Relaxed structures: Ge2SiC

A uniaxial stress strained Ge2SiC along [010]. Positive strain is tensile. Indices refer to the conventional cell of the ordered crystal (Pmm2). The atoms and the rest of the lattice relaxed, so that the only stress is the imposed one.

Ge2SiC (Pmm2), relaxed in PBE (our DFT code):
{"group": "Pmm2", "cell": {"a": 3.209, "b": 3.81, "c": 5.345}, "sites": [["C", "1a", 0, 0, 0.5059], ["Ge", "1b", 0, 0.5, 0.3287], ["Ge", "1d", 0.5, 0.5, 0.9665], ["Si", "1c", 0.5, 0, 0.6988]]}

Ge2SiC (Pmm2), relaxed in WC (SIESTA):
{"group": "Pmm2", "cell": {"a": 3.201, "b": 3.795, "c": 5.341}, "sites": [["C", "1a", 0, 0, 0.5048], ["Ge", "1b", 0, 0.5, 0.3281], ["Ge", "1d", 0.5, 0.5, 0.9673], ["Si", "1c", 0.5, 0, 0.6998]]}

Ge2SiC (Pmm2), -2% uniaxial strain along [010], relaxed in PBE (our DFT code):
{"group": "Pmm2", "cell": {"a": 3.212, "b": 3.734, "c": 5.395}, "sites": [["C", "1a", 0, 0, 0.507], ["Ge", "1b", 0, 0.5, 0.3266], ["Ge", "1d", 0.5, 0.5, 0.9683], ["Si", "1c", 0.5, 0, 0.6981]]}

Ge2SiC (Pmm2), -1% uniaxial strain along [010], relaxed in PBE (our DFT code):
{"group": "Pmm2", "cell": {"a": 3.211, "b": 3.772, "c": 5.369}, "sites": [["C", "1a", 0, 0, 0.5064], ["Ge", "1b", 0, 0.5, 0.3277], ["Ge", "1d", 0.5, 0.5, 0.9675], ["Si", "1c", 0.5, 0, 0.6984]]}

Ge2SiC (Pmm2), +1% uniaxial strain along [010], relaxed in PBE (our DFT code):
{"group": "Pmm2", "cell": {"a": 3.208, "b": 3.848, "c": 5.323}, "sites": [["C", "1a", 0, 0, 0.5056], ["Ge", "1b", 0, 0.5, 0.3298], ["Ge", "1d", 0.5, 0.5, 0.9655], ["Si", "1c", 0.5, 0, 0.6991]]}

Ge2SiC (Pmm2), +2% uniaxial strain along [010], relaxed in PBE (our DFT code):
{"group": "Pmm2", "cell": {"a": 3.206, "b": 3.886, "c": 5.299}, "sites": [["C", "1a", 0, 0, 0.5053], ["Ge", "1b", 0, 0.5, 0.3308], ["Ge", "1d", 0.5, 0.5, 0.9645], ["Si", "1c", 0.5, 0, 0.6995]]}

Ge2SiC (Pmm2), +2% uniaxial strain along [010], relaxed in r2SCAN (our DFT code):
{"group": "Pmm2", "cell": {"a": 3.194, "b": 3.843, "c": 5.239}, "sites": [["C", "1a", 0, 0, 0.5048], ["Ge", "1b", 0, 0.5, 0.328], ["Ge", "1d", 0.5, 0.5, 0.9663], ["Si", "1c", 0.5, 0, 0.7008]]}

Ge2SiC (Pmm2), +2% uniaxial strain along [010], relaxed in WC (SIESTA):
{"group": "Pmm2", "cell": {"a": 3.198, "b": 3.87, "c": 5.29}, "sites": [["C", "1a", 0, 0, 0.5036], ["Ge", "1b", 0, 0.5, 0.3304], ["Ge", "1d", 0.5, 0.5, 0.9655], ["Si", "1c", 0.5, 0, 0.7005]]}

Ge2SiC (Pmm2), +2% uniaxial strain along [010], other dimensions held, relaxed in PBE (our DFT code):
{"group": "Pmm2", "cell": {"a": 3.209, "b": 3.886, "c": 5.346}, "sites": [["C", "1a", 0, 0, 0.5061], ["Ge", "1b", 0, 0.5, 0.3302], ["Ge", "1d", 0.5, 0.5, 0.9645], ["Si", "1c", 0.5, 0, 0.6992]]}
